Relaxed structures: RuCo5Al6

In RuCo5Al6, one Co atom in 15 (site 1 of 3) was replaced by Ni or Ir. All runs used one cell of 36 atoms, in which the atoms and the lattice relaxed.

RuCo5Al6 (C2/m), relaxed in r2SCAN:
{"group": "C2/m", "cell": {"a": 4.034, "b": 12.107, "c": 5.715, "beta": 90.01}, "sites": [["Al", "4i", 0, 0.5, 0.7548], ["Al", "8j", 0, 0.1683, 0.2489], ["Co", "2a", 0, 0, 0], ["Co", "4g", 0, 0.3323, 0], ["Co", "4h", 0, 0.331, 0.5], ["Ru", "2c", 0, 0, 0.5]]}

RuCo5Al6 (C2/m), relaxed in PBEsol:
{"group": "C2/m", "cell": {"a": 4.03, "b": 12.096, "c": 5.713, "beta": 90.02}, "sites": [["Al", "4i", 0, 0.5, 0.7554], ["Al", "8j", 0, 0.1685, 0.2486], ["Co", "2a", 0, 0, 0], ["Co", "4g", 0, 0.3323, 0], ["Co", "4h", 0, 0.3314, 0.5], ["Ru", "2c", 0, 0, 0.5]]}

RuCo5Al6 (C2/m), relaxed in r2SCAN+rVV10:
{"group": "C2/m", "cell": {"a": 4.026, "b": 12.083, "c": 5.704, "beta": 90.01}, "sites": [["Al", "4i", 0, 0.5, 0.7549], ["Al", "8j", 0, 0.1684, 0.2488], ["Co", "2a", 0, 0, 0], ["Co", "4g", 0, 0.3323, 0], ["Co", "4h", 0, 0.3311, 0.5], ["Ru", "2c", 0, 0, 0.5]]}

RuCo5Al6 (C2/m), relaxed in HSE06:
{"group": "C2/m", "cell": {"a": 4.018, "b": 12.059, "c": 5.689, "beta": 90.01}, "sites": [["Al", "4i", 0, 0.5, 0.7536], ["Al", "8j", 0, 0.168, 0.7505], ["Co", "2a", 0, 0, 0], ["Co", "4g", 0, 0.3321, 0], ["Co", "4h", 0, 0.3306, 0.5], ["Ru", "2c", 0, 0, 0.5]]}

RuCo5Al6 (C2/m), relaxed in HSEsol:
{"group": "C2/m", "cell": {"a": 3.99, "b": 11.975, "c": 5.652, "beta": 90.02}, "sites": [["Al", "4i", 0, 0.5, 0.7541], ["Al", "8j", 0, 0.1682, 0.7506], ["Co", "2a", 0, 0, 0], ["Co", "4g", 0, 0.3321, 0], ["Co", "4h", 0, 0.3307, 0.5], ["Ru", "2c", 0, 0, 0.5]]}

Ni substituting for Co (site 1 of 3) in RuCo5Al6 (C2/m), 1 in 15, relaxed in r2SCAN:
{"group": "C2/m", "cell": {"a": 12.105, "b": 12.126, "c": 6.993, "beta": 125.18}, "sites": [["Al", "4i", 0.0819, 0.5, 0.9181], ["Al", "4i", 0.0857, 0, 0.4188], ["Al", "4i", 0.25, 0.5, 0.7455], ["Al", "8j", 0.0835, 0.1701, 0.9165], ["Al", "8j", 0.0838, 0.3316, 0.4163], ["Al", "8j", 0.2498, 0.3317, 0.2503], ["Co", "4g", 0, 0.3324, 0], ["Co", "4h", 0, 0.1687, 0.5], ["Co", "4i", 0.1671, 0.5, 0.333], ["Co", "8j", 0.1662, 0.1672, 0.3327], ["Co", "8j", 0.1672, 0.3316, 0.8329], ["Ni", "2a", 0, 0, 0], ["Ru", "2d", 0, 0.5, 0.5], ["Ru", "4i", 0.1657, 0, 0.8355]]}

Ni substituting for Co (site 1 of 3) in RuCo5Al6 (C2/m), 1 in 15, relaxed in PBEsol:
{"group": "C2/m", "cell": {"a": 12.1, "b": 12.114, "c": 6.99, "beta": 125.21}, "sites": [["Al", "4i", 0.0817, 0.5, 0.9183], ["Al", "4i", 0.086, 0, 0.4188], ["Al", "4i", 0.2498, 0, 0.2549], ["Al", "8j", 0.0834, 0.1703, 0.9165], ["Al", "8j", 0.0839, 0.3315, 0.4161], ["Al", "8j", 0.2496, 0.3315, 0.2504], ["Co", "4g", 0, 0.3325, 0], ["Co", "4h", 0, 0.1684, 0.5], ["Co", "4i", 0.1671, 0.5, 0.3329], ["Co", "8j", 0.1661, 0.1672, 0.3326], ["Co", "8j", 0.1672, 0.332, 0.8328], ["Ni", "2a", 0, 0, 0], ["Ru", "2d", 0, 0.5, 0.5], ["Ru", "4i", 0.1657, 0, 0.8357]]}

Ni substituting for Co (site 1 of 3) in RuCo5Al6 (C2/m), 1 in 15, relaxed in r2SCAN+rVV10:
{"group": "C2/m", "cell": {"a": 12.081, "b": 12.102, "c": 6.979, "beta": 125.18}, "sites": [["Al", "4i", 0.0819, 0.5, 0.9181], ["Al", "4i", 0.0858, 0, 0.4187], ["Al", "4i", 0.25, 0, 0.2545], ["Al", "8j", 0.0835, 0.1701, 0.9165], ["Al", "8j", 0.0838, 0.3316, 0.4162], ["Al", "8j", 0.2497, 0.3316, 0.2504], ["Co", "4g", 0, 0.3325, 0], ["Co", "4h", 0, 0.1687, 0.5], ["Co", "4i", 0.1671, 0.5, 0.333], ["Co", "8j", 0.1662, 0.1672, 0.3327], ["Co", "8j", 0.1671, 0.3316, 0.8329], ["Ni", "2a", 0, 0, 0], ["Ru", "2d", 0, 0.5, 0.5], ["Ru", "4i", 0.1657, 0, 0.8355]]}

Ni substituting for Co (site 1 of 3) in RuCo5Al6 (C2/m), 1 in 15, relaxed in HSE06:
{"group": "C2/m", "cell": {"a": 12.053, "b": 12.084, "c": 6.961, "beta": 125.15}, "sites": [["Al", "4i", 0.0823, 0.5, 0.9178], ["Al", "4i", 0.0854, 0, 0.4196], ["Al", "4i", 0.2493, 0.5, 0.7457], ["Al", "8j", 0.0836, 0.3319, 0.4165], ["Al", "8j", 0.0838, 0.17, 0.9161], ["Al", "8j", 0.25, 0.332, 0.2501], ["Co", "4g", 0, 0.3321, 0], ["Co", "4h", 0, 0.1692, 0.5], ["Co", "4i", 0.1673, 0.5, 0.3333], ["Co", "8j", 0.1662, 0.1676, 0.3327], ["Co", "8j", 0.1672, 0.3311, 0.8329], ["Ni", "2a", 0, 0, 0], ["Ru", "2d", 0, 0.5, 0.5], ["Ru", "4i", 0.1657, 0, 0.8355]]}

Ni substituting for Co (site 1 of 3) in RuCo5Al6 (C2/m), 1 in 15, relaxed in HSEsol:
{"group": "C2/m", "cell": {"a": 11.974, "b": 12.0, "c": 6.915, "beta": 125.17}, "sites": [["Al", "4i", 0.0821, 0.5, 0.9179], ["Al", "4i", 0.0855, 0, 0.4195], ["Al", "4i", 0.2494, 0.5, 0.7456], ["Al", "8j", 0.0836, 0.3317, 0.4165], ["Al", "8j", 0.0838, 0.1702, 0.9161], ["Al", "8j", 0.25, 0.3318, 0.2502], ["Co", "4g", 0, 0.3321, 0], ["Co", "4h", 0, 0.1691, 0.5], ["Co", "4i", 0.1673, 0.5, 0.3333], ["Co", "8j", 0.1662, 0.1675, 0.3327], ["Co", "8j", 0.1672, 0.3312, 0.8329], ["Ni", "2a", 0, 0, 0], ["Ru", "2d", 0, 0.5, 0.5], ["Ru", "4i", 0.1656, 0, 0.8356]]}

Ir substituting for Co (site 1 of 3) in RuCo5Al6 (C2/m), 1 in 15, relaxed in r2SCAN:
{"group": "C2/m", "cell": {"a": 12.145, "b": 12.136, "c": 7.032, "beta": 125.16}, "sites": [["Al", "4i", 0.0813, 0.5, 0.2446], ["Al", "4i", 0.0858, 0, 0.7495], ["Al", "4i", 0.2474, 0.5, 0.7508], ["Al", "8j", 0.084, 0.3318, 0.7518], ["Al", "8j", 0.0847, 0.171, 0.254], ["Al", "8j", 0.2494, 0.3317, 0.2482], ["Co", "4g", 0, 0.3328, 0], ["Co", "4h", 0, 0.1696, 0.5], ["Co", "4i", 0.1658, 0.5, 0.9996], ["Co", "8j", 0.1663, 0.3314, 0.4999], ["Co", "8j", 0.1671, 0.1683, 0.9999], ["Ir", "2a", 0, 0, 0], ["Ru", "2d", 0, 0.5, 0.5], ["Ru", "4i", 0.1686, 0, 0.5031]]}

Ir substituting for Co (site 1 of 3) in RuCo5Al6 (C2/m), 1 in 15, relaxed in PBEsol:
{"group": "C2/m", "cell": {"a": 12.134, "b": 12.123, "c": 7.027, "beta": 125.15}, "sites": [["Al", "4i", 0.0811, 0.5, 0.244], ["Al", "4i", 0.0861, 0, 0.7498], ["Al", "4i", 0.2474, 0.5, 0.7516], ["Al", "8j", 0.0842, 0.3316, 0.7522], ["Al", "8j", 0.0847, 0.1714, 0.2538], ["Al", "8j", 0.2494, 0.3315, 0.2479], ["Co", "4g", 0, 0.3329, 0], ["Co", "4h", 0, 0.1694, 0.5], ["Co", "4i", 0.1658, 0.5, 0.9997], ["Co", "8j", 0.1662, 0.3318, 0.5], ["Co", "8j", 0.1669, 0.1681, 0.9999], ["Ir", "2a", 0, 0, 0], ["Ru", "2d", 0, 0.5, 0.5], ["Ru", "4i", 0.1685, 0, 0.5024]]}

Ir substituting for Co (site 1 of 3) in RuCo5Al6 (C2/m), 1 in 15, relaxed in r2SCAN+rVV10:
{"group": "C2/m", "cell": {"a": 12.12, "b": 12.111, "c": 7.018, "beta": 125.16}, "sites": [["Al", "4i", 0.0813, 0.5, 0.2445], ["Al", "4i", 0.0859, 0, 0.7495], ["Al", "4i", 0.2473, 0.5, 0.7509], ["Al", "8j", 0.084, 0.3318, 0.7518], ["Al", "8j", 0.0847, 0.1711, 0.254], ["Al", "8j", 0.2494, 0.3316, 0.2482], ["Co", "4g", 0, 0.3328, 0], ["Co", "4h", 0, 0.1696, 0.5], ["Co", "4i", 0.1659, 0.5, 0.9996], ["Co", "8j", 0.1663, 0.3314, 0.5], ["Co", "8j", 0.1671, 0.1682, 0.9999], ["Ir", "2a", 0, 0, 0], ["Ru", "2d", 0, 0.5, 0.5], ["Ru", "4i", 0.1686, 0, 0.503]]}

Ir substituting for Co (site 1 of 3) in RuCo5Al6 (C2/m), 1 in 15, relaxed in HSE06:
{"group": "C2/m", "cell": {"a": 12.097, "b": 12.09, "c": 7.002, "beta": 125.17}, "sites": [["Al", "4i", 0.0817, 0.5, 0.2457], ["Al", "4i", 0.0854, 0, 0.7487], ["Al", "4i", 0.2471, 0.5, 0.7493], ["Al", "8j", 0.0837, 0.3321, 0.751], ["Al", "8j", 0.0849, 0.1706, 0.2547], ["Al", "8j", 0.2496, 0.332, 0.2487], ["Co", "4g", 0, 0.3326, 0], ["Co", "4h", 0, 0.17, 0.5], ["Co", "4i", 0.1658, 0.5, 0.9994], ["Co", "8j", 0.1662, 0.3308, 0.4997], ["Co", "8j", 0.1672, 0.1687, 0], ["Ir", "2a", 0, 0, 0], ["Ru", "2d", 0, 0.5, 0.5], ["Ru", "4i", 0.1687, 0, 0.5039]]}

Ir substituting for Co (site 1 of 3) in RuCo5Al6 (C2/m), 1 in 15, relaxed in HSEsol:
{"group": "C2/m", "cell": {"a": 12.017, "b": 12.008, "c": 6.957, "beta": 125.16}, "sites": [["Al", "4i", 0.0815, 0.5, 0.2452], ["Al", "4i", 0.0856, 0, 0.7488], ["Al", "4i", 0.247, 0.5, 0.7497], ["Al", "8j", 0.0838, 0.332, 0.7512], ["Al", "8j", 0.085, 0.1709, 0.2547], ["Al", "8j", 0.2495, 0.3318, 0.2485], ["Co", "4g", 0, 0.3326, 0], ["Co", "4h", 0, 0.17, 0.5], ["Co", "4i", 0.1657, 0.5, 0.9994], ["Co", "8j", 0.1662, 0.331, 0.4998], ["Co", "8j", 0.1672, 0.1686, 0], ["Ir", "2a", 0, 0, 0], ["Ru", "2d", 0, 0.5, 0.5], ["Ru", "4i", 0.1687, 0, 0.5037]]}
